Relaxed structures: In3GeO6

One point defect at a time was put into In3GeO6: O vacancy (site 1 of 4); Ge-on-In antisite (5-fold site). The perfect cell has 40 atoms. Its lattice was held, and the atoms relaxed.

A neutral O vacancy (site 1 of 4) in In3GeO6 (Cmc21), 40-atom cell, relaxed in r2SCAN:
39
Lattice="-8.676 0 0 4.338 -5.3289 5.5952 -4.338 5.3289 5.5952" pbc="T T T"
O -4.381 -0.034 0.25
O -7.349 -0.069 1.5
O -1.505 -0.006 1.478
In -2.543 -1.2 2.948
In -8.77 1.194 2.922
Ge -4.474 1.849 2.915
In -6.163 -1.19 2.985
O -4.373 0.103 3.015
O -7.275 0.145 4.284
O -3.122 -2.683 4.431
O -1.391 -0.073 4.353
O -4.398 2.435 4.639
O -0.05 -2.956 4.684
O -5.864 -2.275 4.88
O -7.199 3.024 5.016
O -10.162 2.875 5.217
In -1.882 -4.14 5.698
In 1.759 -4.051 5.713
In 0.166 -0.959 5.712
O -4.247 -0.064 5.738
In -6.026 1.21 5.725
In -4.386 4.363 5.715
Ge -4.288 -1.95 5.825
In -2.475 1.102 5.845
Ge -8.672 3.528 5.854
O -7.123 0.006 7.108
O -1.223 -0.075 7.157
O 1.073 -2.765 7.417
O -5.597 2.48 7.564
O -8.616 2.991 7.573
O -1.647 -2.97 7.728
O -2.836 2.334 7.749
In -8.462 1.003 8.548
In -6.019 -1.479 8.563
In -2.458 -1.162 8.632
O -4.273 0.01 8.623
Ge -4.304 1.787 8.555
O -7.207 -0.168 9.868
O -1.324 0.157 9.903

A neutral O vacancy (site 1 of 4) in In3GeO6 (Cmc21), 40-atom cell, relaxed in PBEsol:
39
Lattice="-8.6849 0 0 4.3424 -5.3274 5.5912 -4.3424 5.3274 5.5912" pbc="T T T"
O -4.39 -0.027 0.248
O -7.366 -0.073 1.502
O -1.511 0.007 1.481
In -2.544 -1.2 2.948
In -8.772 1.2 2.913
Ge -4.485 1.85 2.912
In -6.166 -1.19 2.985
O -4.376 0.095 3.015
O -1.382 -0.07 4.345
O -7.28 0.151 4.279
O -3.124 -2.702 4.422
O -0.054 -2.956 4.692
O -4.399 2.428 4.65
O -5.884 -2.268 4.892
O -7.192 3.026 5.004
O -10.172 2.869 5.183
In -1.889 -4.15 5.689
In 1.753 -4.047 5.708
In 0.176 -0.961 5.709
O -4.246 -0.063 5.744
In -6.024 1.208 5.72
In -4.41 4.354 5.72
Ge -4.292 -1.957 5.835
In -2.472 1.099 5.838
Ge -8.679 3.525 5.841
O -7.126 0.015 7.109
O -1.218 -0.081 7.152
O 1.076 -2.745 7.412
O -5.58 2.511 7.532
O -8.628 2.991 7.574
O -1.665 -2.974 7.715
O -2.812 2.323 7.747
In -8.477 1.003 8.546
Ge -4.301 1.789 8.544
In -6.035 -1.473 8.559
In -2.465 -1.16 8.624
O -4.288 -0.001 8.617
O -7.23 -0.181 9.866
O -1.332 0.159 9.896

A neutral Ge-on-In antisite (5-fold site) in In3GeO6 (Cmc21), 40-atom cell, relaxed in r2SCAN:
40
Lattice="-8.676 0 0 4.338 -5.3289 5.5952 -4.338 5.3289 5.5952" pbc="T T T"
O -4.338 -0.018 0.382
O -7.267 -0.147 1.477
O -1.409 -0.147 1.477
In -6.129 -1.258 2.942
In -2.547 -1.258 2.942
Ge -8.676 0.864 3.023
Ge -4.338 1.8 2.992
O -4.338 0.035 3.142
O -7.318 -0.027 4.264
O -1.358 -0.027 4.264
O -4.338 2.432 4.708
O 0 -2.965 4.754
O -5.751 -2.352 4.878
O -2.925 -2.352 4.878
O -10.109 2.986 4.929
O -7.243 2.986 4.929
In -4.338 4.409 5.633
Ge -4.338 -1.689 5.717
In 0 -1.011 5.683
In -6.157 1.252 5.743
In -2.519 1.252 5.743
In -1.829 -4.107 5.789
In 1.829 -4.107 5.789
Ge -8.676 3.559 5.794
O -4.338 0.078 5.853
O -7.256 -0.093 7.048
O -1.42 -0.093 7.048
O -4.338 -2.134 7.411
O -8.676 2.944 7.523
O -1.411 -2.947 7.685
O 1.411 -2.947 7.685
O -5.764 2.347 7.726
O -2.912 2.347 7.726
In -8.676 0.918 8.423
In -6.088 -1.26 8.529
In -2.588 -1.26 8.529
Ge -4.338 1.792 8.611
O -4.338 0.051 8.802
O -7.254 0.073 9.848
O -1.422 0.073 9.848

A neutral Ge-on-In antisite (5-fold site) in In3GeO6 (Cmc21), 40-atom cell, relaxed in PBEsol:
40
Lattice="-8.6849 0 0 4.3424 -5.3274 5.5912 -4.3424 5.3274 5.5912" pbc="T T T"
O -4.342 -0.013 0.397
O -7.294 -0.125 1.484
O -1.39 -0.125 1.484
In -6.138 -1.254 2.943
In -2.547 -1.254 2.943
Ge -8.685 0.889 2.953
Ge -4.342 1.797 2.99
O -4.342 0.024 3.154
O -7.302 -0.018 4.268
O -1.383 -0.018 4.268
O -4.342 2.422 4.725
O 0 -2.964 4.76
O -5.761 -2.365 4.87
O -2.923 -2.365 4.87
O -10.131 2.986 4.921
O -7.239 2.986 4.921
In -4.342 4.403 5.623
Ge -4.342 -1.7 5.715
In 0 -0.991 5.655
In -6.163 1.244 5.733
In -2.522 1.244 5.733
In -1.824 -4.103 5.78
In 1.824 -4.103 5.78
Ge -8.685 3.552 5.79
O -4.342 0.074 5.877
O -7.27 -0.092 7.047
O -1.415 -0.092 7.047
O -4.342 -2.173 7.42
O -8.685 2.94 7.537
O -1.423 -2.947 7.679
O 1.423 -2.947 7.679
O -5.778 2.351 7.707
O -2.907 2.351 7.707
In -8.685 0.921 8.416
In -6.098 -1.258 8.522
In -2.587 -1.258 8.522
Ge -4.342 1.792 8.596
O -4.342 0.04 8.802
O -7.264 0.074 9.842
O -1.421 0.074 9.842
